Relaxed structures from a DFT study of S on O's site in Y3Al5O12 (Ia-3d)

They can include metastable forms and reference structures, such as a clean host or a free molecule. Learned potentials proposed many of the starting structures, and made any amorphous part.

A periodic cell (Al20O47SY12), relaxed in DD-RSH-CAM:
80
Lattice="6.0052 6.0052 -6.0052 6.0052 6.0052 6.0052 6.0052 -6.0052 -6.0052" pbc="T T T"
O 11.644 0.611 -10.235
Al 10.49 0.008 -9.061
Al 9.037 2.984 -9.001
O 13.235 2.422 -8.672
O 9.365 1.21 -8.443
Al 12.031 3.011 -7.533
O 8.433 3.364 -7.199
O 7.777 -0.355 -6.623
O 11.368 1.812 -6.45
O 6.591 -4.23 -6.39
O 12.608 4.227 -6.382
Al 11.936 -0.045 -6.22
Al 8.981 -1.504 -6.047
Y 9.015 1.491 -6.005
Al 9.013 4.499 -5.988
Y 15.009 4.485 -5.979
Al 6.001 5.991 -5.959
O 6.581 1.782 -5.64
O 10.204 -0.373 -5.534
O 7.816 5.647 -5.403
O 13.796 6.374 -5.416
O 8.419 -2.626 -4.812
O 14.533 2.668 -4.805
O 9.589 3.367 -4.78
Y 6.016 -3.002 -4.528
Al 5.997 2.984 -4.497
Y 11.874 3.2 -4.517
O 6.382 -0.586 -4.231
S 12.55 0.732 -4.224
O 11.638 5.471 -4.206
O 8.655 1.191 -3.594
O 15.352 4.81 -3.6
O 9.381 7.232 -3.6
O 4.8 2.388 -3.357
O 7.222 3.569 -3.375
O 13.208 8.438 -3.364
Al 9.008 -2.994 -3.011
Y 4.543 -0.007 -3.027
Al 7.508 -0.007 -3.017
Al 8.994 2.999 -2.984
Y 7.524 6.008 -3.035
Al 10.497 6.031 -2.985
Y 13.506 6.021 -2.995
Y 10.468 0.004 -2.872
O 4.832 -2.419 -2.669
O 13.202 3.595 -2.667
O 10.742 2.453 -2.597
O 8.627 -1.214 -2.406
O 9.372 4.8 -2.43
O 2.739 1.16 -2.266
O 5.629 5.377 -1.895
O 6.378 0.588 -1.803
O 11.636 6.603 -1.786
Y 6.009 2.967 -1.523
Al 12.009 2.992 -1.515
Y 11.983 8.983 -1.487
O 8.4 2.63 -1.209
O 3.58 3.369 -1.233
O 9.6 8.644 -1.225
O 7.813 6.366 -0.736
O 4.24 -0.396 -0.557
O 10.209 0.358 -0.578
O 11.429 4.21 -0.372
Al 6.017 0.026 -0.013
Y 3.049 1.511 0.02
Al 8.997 1.504 0.004
Y 8.983 4.508 -0.015
Al 12.001 5.996 -0.012
Al 8.988 7.498 -0.02
O 6.594 4.196 0.288
O 5.418 1.806 0.359
O 11.396 10.209 0.412
O 10.191 6.345 0.58
O 9.593 2.643 1.197
Al 6.006 3.039 1.491
O 8.713 4.741 2.507
O 4.793 3.622 2.634
Al 9.006 9.001 2.995
Al 7.666 5.85 3.337
O 6.365 5.319 4.345

A periodic cell (Al20O47SY12, charge -1, net moment 1 μB), relaxed in DD-RSH-CAM:
80
Lattice="6.0052 6.0052 -6.0052 6.0052 6.0052 6.0052 6.0052 -6.0052 -6.0052" pbc="T T T"
O 11.654 0.634 -10.232
Al 10.495 0.008 -9.072
Al 9.028 2.992 -8.995
O 13.224 2.397 -8.685
O 9.373 1.215 -8.462
Al 12.03 3.01 -7.543
O 8.466 3.365 -7.203
O 7.769 -0.356 -6.635
O 11.371 1.804 -6.466
O 6.618 -4.216 -6.392
O 12.587 4.228 -6.401
Al 11.924 -0.053 -6.235
Al 8.972 -1.51 -6.071
Y 15.09 4.485 -6.069
Y 9.007 1.49 -6.005
Al 9.02 4.5 -5.993
Al 6.016 6.004 -5.951
O 10.199 -0.383 -5.595
O 6.572 1.787 -5.647
O 7.833 5.651 -5.384
O 13.798 6.377 -5.432
O 8.399 -2.631 -4.835
O 14.533 2.664 -4.818
O 9.598 3.368 -4.784
Y 6.014 -2.998 -4.533
Al 6.019 2.982 -4.495
Y 11.895 3.203 -4.527
O 6.375 -0.574 -4.252
S 12.5 0.703 -4.211
O 11.639 5.473 -4.219
O 8.664 1.184 -3.596
O 15.359 4.81 -3.591
O 9.377 7.222 -3.63
O 4.814 2.389 -3.366
O 7.242 3.556 -3.369
O 13.206 8.451 -3.375
Al 8.993 -3.011 -3.029
Y 4.55 -0.004 -3.039
Al 7.506 -0.002 -3.042
Al 9.014 2.984 -2.986
Y 7.525 6.007 -3.042
Al 10.497 6.03 -2.997
Y 13.51 6.04 -3.013
Y 10.473 -0.111 -2.784
O 4.838 -2.409 -2.68
O 13.213 3.598 -2.673
O 10.752 2.491 -2.596
O 8.556 -1.252 -2.434
O 9.368 4.808 -2.429
O 2.756 1.174 -2.289
O 5.637 5.368 -1.914
O 6.379 0.59 -1.821
O 11.63 6.586 -1.798
Y 6.016 2.96 -1.532
Al 12.018 2.999 -1.521
Y 11.896 9.061 -1.49
O 9.568 8.569 -1.259
O 8.401 2.63 -1.21
O 3.584 3.361 -1.245
O 7.797 6.346 -0.731
O 4.237 -0.388 -0.573
O 10.241 0.426 -0.543
O 11.431 4.21 -0.374
Al 6.027 0.013 -0.03
Y 3.051 1.511 0.006
Al 8.995 1.516 0.015
Y 8.985 4.504 -0.027
Al 11.996 6.011 -0.033
Al 8.964 7.482 -0.021
O 5.425 1.793 0.337
O 6.595 4.186 0.274
O 11.425 10.238 0.469
O 10.18 6.34 0.575
O 9.585 2.66 1.201
Al 6.009 3.023 1.471
O 8.721 4.75 2.499
O 4.764 3.592 2.564
Al 9.016 9.016 2.97
Al 7.684 5.87 3.32
O 6.442 5.337 4.377

A periodic cell (Al20O47SY12, charge +6), relaxed in r2SCAN:
80
Lattice="6.0052 6.0052 -6.0052 6.0052 6.0052 6.0052 6.0052 -6.0052 -6.0052" pbc="T T T"
O 11.557 0.664 -10.286
Al 10.454 0.095 -9.064
Al 9.067 2.88 -9.062
Al 9.046 -2.703 -8.935
O 13.225 2.298 -8.566
O 9.332 1.223 -8.307
Al 12.008 2.96 -7.472
O 8.248 3.517 -7.265
O 7.751 -0.346 -6.654
O 6.656 -4.255 -6.441
O 12.447 4.299 -6.373
Al 11.714 -0.093 -6.188
O 11.451 1.754 -6.228
Al 8.911 -1.479 -5.97
Al 6.056 -0.088 -5.953
Y 8.89 1.522 -5.996
Y 15.038 4.457 -6.041
Al 8.845 4.535 -5.945
O 6.593 1.781 -5.611
O 10.15 -0.342 -5.369
O 13.843 6.357 -5.387
O 7.678 5.652 -5.33
O 8.318 -2.574 -4.747
O 14.358 2.668 -4.718
O 9.476 3.469 -4.727
Y 5.986 -3.026 -4.5
Al 5.947 3.004 -4.501
Y 11.693 3.327 -4.483
O 11.499 5.532 -4.252
O 6.412 -0.68 -4.205
O 9.311 7.279 -3.73
O 8.606 1.105 -3.632
O 15.326 4.899 -3.642
O 13.188 8.374 -3.389
O 4.683 2.463 -3.335
O 7.216 3.571 -3.349
Y 7.398 6.001 -3.188
Y 4.584 0.005 -3.149
Al 8.941 -2.984 -3.01
Al 7.485 -0.078 -2.967
Y 10.472 -0.101 -2.958
Al 8.863 2.749 -3.001
Y 13.458 6.079 -2.98
Al 10.43 6.164 -3.027
O 10.702 2.447 -2.655
O 13.181 3.616 -2.686
O 4.788 -2.486 -2.602
O 8.624 -1.244 -2.328
O 5.618 5.441 -1.878
O 6.33 0.605 -1.794
O 9.171 5.583 -1.814
O 11.465 6.712 -1.711
Y 5.974 2.989 -1.508
Al 11.991 2.971 -1.514
Y 11.948 9.01 -1.502
O 9.596 8.625 -1.253
O 8.386 2.642 -1.213
O 3.517 3.374 -1.187
O 3.453 -0.251 -1.142
O 10.202 0.329 -0.692
Al 9.607 6.999 -0.728
O 11.395 4.179 -0.382
Al 11.933 0.027 -0.021
Al 6.19 0.117 -0.008
Al 9.035 1.457 -0.042
Y 2.951 1.582 0.125
Y 8.976 4.375 0.176
O 5.388 1.771 0.332
O 7.827 6.562 0.312
O 6.493 4.318 0.369
O 11.352 10.226 0.371
O 10.328 6.278 0.653
O 9.64 2.518 1.205
Al 5.963 3.014 1.499
S 7.601 7.388 1.588
O 8.72 4.597 2.375
O 4.739 3.617 2.616
O 8.335 6.973 2.864
Al 8.008 5.279 3.79
O 6.338 5.378 4.186
